Relaxed structures: Si3CGe2

Films of Si3CGe2 with (11-20) faces were cut to different thicknesses. Each has the bulk's composition, and bare surfaces. Indices refer to the conventional cell of the ordered crystal (P3m1). The in-plane lattice was held at the bulk's, and all atoms relaxed.

The (11-20) surface of Si3CGe2 (P3m1), 5.5 Å film, relaxed in PBEsol (GPAW):
18
Lattice="9.117 0 0 0 6.3063 0 0 0 16.6409" pbc="T T F"
Ge 0.993 5.386 5.948
Ge 6.624 3.439 6.017
Si 5.765 1.263 6.775
C 4 0.832 6.932
Si 8.925 3.475 6.973
Si 3.159 5.449 7.068
Ge 0.902 1.773 8.32
Si 3.322 1.981 8.32
Si 5.721 3.835 8.32
C 3.819 4.021 8.32
Si 0.192 5.716 8.32
Ge 6.886 6.049 8.32
Si 3.159 5.449 9.573
C 4 0.832 9.709
Si 8.925 3.475 9.668
Si 5.765 1.263 9.866
Ge 6.624 3.439 10.624
Ge 0.993 5.386 10.693
